Relaxed structures: SrCa3Zn

One point defect at a time was put into SrCa3Zn: Ca vacancy (site 3 of 6); Zn-on-Sr antisite (12-fold site); Sr interstitial. The perfect cell has 30 atoms. Its lattice was held, and the atoms relaxed.

SrCa3Zn (Cm), relaxed in PBEsol:
{"group": "Cm", "cell": {"a": 13.424, "b": 4.122, "c": 14.258, "beta": 112.51}, "sites": [["Ca", "2a", 0.1262, 0, 0.6221], ["Ca", "2a", 0.2418, 0, 0.9019], ["Ca", "2a", 0.2777, 0.5, 0.1453], ["Ca", "2a", 0.3065, 0.5, 0.5355], ["Ca", "2a", 0.4422, 0, 0.3855], ["Ca", "2a", 0.4706, 0, 0.7587], ["Sr", "2a", 0.1261, 0, 0.2937], ["Sr", "2a", 0.4989, 0.5, 0.0015], ["Zn", "2a", 0.2968, 0.5, 0.7599], ["Zn", "2a", 0.4446, 0, 0.1521]]}

A neutral Ca vacancy (site 3 of 6) in SrCa3Zn (Cm), 30-atom cell, relaxed in r2SCAN:
29
Lattice="-6.7943 -6.3199 0.0488 -6.7943 6.3199 0.0488 5.6132 0 -13.4927" pbc="T T T"
Ca 1.726 0 -12.152
Ca -5.042 -2.105 -12.082
Ca -5.042 2.105 -12.082
Ca -2.081 0 -10.27
Ca -2.145 -4.207 -10.175
Zn 0.212 -2.143 -10.217
Zn -6.581 0 -10.152
Zn 0.212 2.143 -10.217
Ca -2.145 4.207 -10.175
Ca 1.719 0 -8.405
Ca -5.034 -2.093 -8.32
Ca -5.034 2.093 -8.32
Ca -1.181 -2.104 -7.191
Ca -8.03 0 -7.211
Ca -1.181 2.104 -7.191
Ca -3.777 -4.345 -5.165
Ca -3.777 4.345 -5.165
Sr -6.613 -2.004 -3.949
Sr -0.1 0 -3.941
Sr -6.613 2.004 -3.949
Zn -5.171 -4.248 -2.032
Ca -3.017 -2.101 -1.988
Ca -3.017 2.101 -1.988
Zn -5.171 4.248 -2.032
Ca -9.72 0 -1.892
Zn -5.259 0 -1.662
Sr -6.832 -2.198 0.007
Sr -0.002 0 -0.021
Sr -6.832 2.198 0.007

A neutral Ca vacancy (site 3 of 6) in SrCa3Zn (Cm), 30-atom cell, relaxed in PBEsol:
29
Lattice="-6.7118 -6.1825 0.002 -6.7118 6.1825 0.002 5.4543 0 -13.1732" pbc="T T T"
Ca -5.071 -2.061 -11.876
Ca 1.607 0 -11.893
Ca -5.071 2.061 -11.876
Ca -2.175 0 -10.073
Ca -2.234 -4.118 -9.968
Zn 0.123 -2.096 -9.982
Zn -6.574 0 -9.974
Zn 0.123 2.096 -9.982
Ca -2.234 4.118 -9.968
Ca 1.636 0 -8.18
Ca -5.038 -2.052 -8.147
Ca -5.038 2.052 -8.147
Ca -7.981 0 -7.109
Ca -1.251 -2.048 -7.042
Ca -1.251 2.048 -7.042
Ca -3.736 -4.258 -5.068
Ca -3.736 4.258 -5.068
Sr -6.531 -1.973 -3.945
Sr -0.095 0 -3.89
Sr -6.531 1.973 -3.945
Zn -5.097 -4.179 -2.029
Ca -2.958 -2.051 -1.994
Ca -2.958 2.051 -1.994
Zn -5.097 4.179 -2.029
Ca -9.536 0 -1.92
Zn -5.215 0 -1.696
Sr -6.755 -2.162 -0.033
Sr -0.019 0 -0.015
Sr -6.755 2.162 -0.033

A neutral Zn-on-Sr antisite (12-fold site) in SrCa3Zn (Cm), 30-atom cell, relaxed in r2SCAN:
30
Lattice="-6.7943 -6.3199 0.0488 -6.7943 6.3199 0.0488 5.6132 0 -13.4927" pbc="T T T"
Ca 1.797 0 -12.166
Ca -5.006 -2.031 -11.99
Ca -5.006 2.031 -11.99
Ca -2.04 -4.171 -10.159
Zn 0.347 -2.138 -10.179
Zn 0.347 2.138 -10.179
Ca -2.04 4.171 -10.159
Zn -6.577 0 -10.136
Ca -1.962 0 -10.124
Ca 1.869 0 -8.509
Ca -4.944 -2.038 -8.255
Ca -4.944 2.038 -8.255
Ca -7.966 0 -7.133
Ca -0.992 -1.987 -6.975
Ca -0.992 1.987 -6.975
Ca -4.081 -4.398 -5.18
Ca -4.081 4.398 -5.18
Ca -3.605 0 -4.959
Zn 0.242 0 -4.107
Sr -6.901 -2.041 -3.893
Sr -6.901 2.041 -3.893
Zn -5.511 -4.471 -2.366
Zn -5.511 4.471 -2.366
Ca -3.141 -2.314 -1.958
Zn -5.124 0 -1.966
Ca -3.141 2.314 -1.958
Ca -9.876 0 -1.851
Sr -0.139 0 -0.232
Sr -6.741 -2.139 0.002
Sr -6.741 2.139 0.002

A neutral Zn-on-Sr antisite (12-fold site) in SrCa3Zn (Cm), 30-atom cell, relaxed in PBEsol:
30
Lattice="-6.7118 -6.1825 0.002 -6.7118 6.1825 0.002 5.4543 0 -13.1732" pbc="T T T"
Ca 1.681 0 -11.896
Ca -5.021 -1.996 -11.796
Ca -5.021 1.996 -11.796
Ca -2.126 -4.074 -9.957
Zn -6.577 0 -9.97
Ca -2.126 4.074 -9.957
Zn 0.265 -2.098 -9.946
Ca -2.038 0 -9.935
Zn 0.265 2.098 -9.946
Ca 1.789 0 -8.294
Ca -4.948 -1.992 -8.102
Ca -4.948 1.992 -8.102
Ca -7.934 0 -7.037
Ca -1.038 -1.945 -6.838
Ca -1.038 1.945 -6.838
Ca -4.061 -4.308 -5.092
Ca -4.061 4.308 -5.092
Ca -3.599 0 -4.9
Zn 0.093 0 -4.046
Sr -6.823 -2.011 -3.886
Sr -6.823 2.011 -3.886
Zn -5.437 -4.406 -2.328
Zn -5.437 4.406 -2.328
Ca -3.057 -2.239 -1.954
Zn -5.089 0 -1.989
Ca -3.057 2.239 -1.954
Ca -9.688 0 -1.874
Sr -0.132 0 -0.158
Sr -6.645 -2.104 -0.051
Sr -6.645 2.104 -0.051

A neutral Sr interstitial in SrCa3Zn (Cm), 30-atom cell, relaxed in r2SCAN:
31
Lattice="-6.7943 -6.3199 0.0488 -6.7943 6.3199 0.0488 5.6132 0 -13.4927" pbc="T T T"
Ca -4.916 -2.407 -12.51
Ca -4.926 2.396 -12.494
Ca 1.664 0.003 -12.229
Ca -1.978 0.003 -10.503
Zn 0.199 -2.355 -10.39
Zn 0.196 2.379 -10.387
Ca -2.447 -4.105 -10.231
Sr -6.115 -0.026 -10.189
Ca -2.465 4.108 -10.231
Ca 1.545 0.001 -8.465
Zn -3.698 -0.002 -8.131
Ca -5.201 -2.594 -7.951
Ca -5.212 2.583 -7.97
Ca -1.51 -2.044 -7.28
Ca -1.514 2.05 -7.284
Ca -8.203 -0.001 -7.089
Ca -4.07 0 -5.19
Ca -3.876 -4.349 -5.022
Ca -3.881 4.346 -5.031
Sr -0.17 0.002 -4.11
Sr -6.951 -2.175 -3.947
Sr -6.952 2.177 -3.947
Zn -5.175 -4.276 -2.075
Ca -3.095 -2.011 -2.125
Ca -3.092 2.011 -2.132
Zn -5.174 4.276 -2.078
Zn -5.405 0.004 -2.029
Ca -9.717 0 -1.841
Sr -0.117 0.001 -0.196
Sr -6.831 -2.226 -0.103
Sr -6.835 2.233 -0.101

A neutral Sr interstitial in SrCa3Zn (Cm), 30-atom cell, relaxed in PBEsol:
31
Lattice="-6.7118 -6.1825 0.002 -6.7118 6.1825 0.002 5.4543 0 -13.1732" pbc="T T T"
Ca -4.87 -2.203 -12.302
Ca -4.88 2.191 -12.291
Ca 1.514 0.006 -11.946
Ca -2.014 0.002 -10.376
Zn 0.127 -2.393 -10.178
Zn 0.119 2.416 -10.174
Ca -2.602 -4.025 -10.018
Sr -6.245 -0.025 -9.97
Ca -2.622 4.028 -10.02
Ca 1.433 0 -8.226
Zn -3.752 -0.002 -8.063
Ca -5.237 2.522 -7.764
Ca -5.226 -2.533 -7.748
Ca -1.592 -1.998 -7.179
Ca -1.596 2.004 -7.185
Ca -8.147 -0.002 -6.949
Ca -4.069 0.001 -5.112
Ca -3.822 -4.285 -4.915
Ca -3.827 4.281 -4.923
Sr -0.249 0.002 -4.059
Sr -6.848 -2.232 -3.948
Sr -6.849 2.234 -3.948
Ca -3.113 -1.99 -2.084
Zn -5.466 0.003 -2.059
Ca -3.111 1.991 -2.091
Zn -5.027 4.434 -2.051
Zn -5.027 -4.433 -2.048
Ca -9.267 0 -1.935
Sr -6.668 -2.294 -0.156
Sr -6.673 2.301 -0.154
Sr -0.215 0.002 -0.133
